Crystal record: NiPdTi2 (Pm)

This crystal was built from NiTi (P21/m) by replacing 50% of the Ni by Pd in an ordered pattern.

We optimised the atoms and lattice with plane-wave PBEsol in VASP, keeping the symmetry. We then ran r2SCAN (Quantum ESPRESSO) on the result.

Computing times, on virtual CPUs of a shared AMD EPYC server
Method | k-points | One run
PBEsol (VASP) | 14×9×8 | not given
r2SCAN (Quantum ESPRESSO) | 14×9×8 | 5.6 min on 16 CPUs
rMS-RPBEl (VASP) | 14×9×8 | not given
RPA@r2SCAN (VASP) | n/a | not given
One run is the wall time to compute the 4-atom cell from scratch, at fixed geometry with those k-points, plus any analysis of its bands, orbitals and charges, which differs between methods. The RPA's time for a cell covers about twenty starts of its program, on the primitive cell and several k-meshes, which count as one run.

The properties listed below are for a state with no moment on Ni. The Fermi velocity is from interpolated bands, which at times puts it 10 to 20% too low. The density of states is a broadened average over interpolated bands, and can be 20% or more from the value at the Fermi level itself.

data_NiPdTi2
_symmetry_space_group_name_H-M 'Pm'
_symmetry_Int_Tables_number 6
_cell_length_a 2.725
_cell_length_b 4.367
_cell_length_c 4.763
_cell_angle_alpha 90
_cell_angle_beta 94.58
_cell_angle_gamma 90
loop_
_atom_site_label
_atom_site_fract_x
_atom_site_fract_y
_atom_site_fract_z
Ti1 0.9354 0 0.6954
Ti2 0.0635 0.5 0.297
Ni1 0.5168 0 0.1829
Pd1 0.4843 0.5 0.8247

Property | PBEsol | r2SCAN
Formation energy (eV/atom) | −0.445 | n/a
Volume per atom (Å³) | 14.12 | n/a
Density of states at E_F (states/eV per atom) | 1.07 | 0.98
Mean Fermi velocity (10⁵ m/s) | 2.6 | 2.7

It has no band gap in PBEsol, and the states at the Fermi level are mainly Ti d.

The machine-learned potential MACE-MPA-0 relaxes the crystal into a higher symmetry, or very nearly so. The RPA's numerical error is about 5 meV per atom in a crystal with a clear gap and 15 in one without, or at times three times that, so it doesn't resolve smaller differences. Its formation energies count from magnetic elements whose own energies can be 0.1 to 0.2 eV per atom off. In RPA@r2SCAN (VASP), at the PBEsol geometry and so with some strain energy, this crystal's formation energy from the elements is −0.420 eV/atom.